Relaxed structures: AuCu2Sn4

In AuCu2Sn4, every Au atom was replaced by Ni, Pd, Ag or In. Each began in the structure of AuCu2Sn4, and the atoms and the lattice relaxed within its symmetry.

AuCu2Sn4 (R-3m), relaxed in PBEsol (VASP):
{"group": "R-3m", "cell": {"a": 4.348, "c": 26.751}, "sites": [["Au", "3a", 0, 0, 0], ["Cu", "6c", 0, 0, 0.0986], ["Sn", "6c", 0, 0, 0.2011], ["Sn", "6c", 0, 0, 0.3836]]}

InCu2Sn4 (R-3m), relaxed in PBEsol (VASP):
{"group": "R-3m", "cell": {"a": 4.453, "c": 27.522}, "sites": [["Cu", "6c", 0, 0, 0.0999], ["In", "3a", 0, 0, 0], ["Sn", "6c", 0, 0, 0.2015], ["Sn", "6c", 0, 0, 0.395]]}

NiCu2Sn4 (R-3m), held on the lattice of AuCu2Sn4, relaxed in r2SCAN (VASP):
{"group": "R-3m", "cell": {"a": 4.372, "c": 26.95}, "sites": [["Cu", "6c", 0, 0, 0.0935], ["Ni", "3a", 0, 0, 0], ["Sn", "6c", 0, 0, 0.2007], ["Sn", "6c", 0, 0, 0.373]]}

NiCu2Sn4 (R-3m), held on the lattice of AuCu2Sn4, relaxed in PBEsol (VASP):
{"group": "R-3m", "cell": {"a": 4.348, "c": 26.75}, "sites": [["Cu", "6c", 0, 0, 0.0935], ["Ni", "3a", 0, 0, 0], ["Sn", "6c", 0, 0, 0.2015], ["Sn", "6c", 0, 0, 0.3735]]}
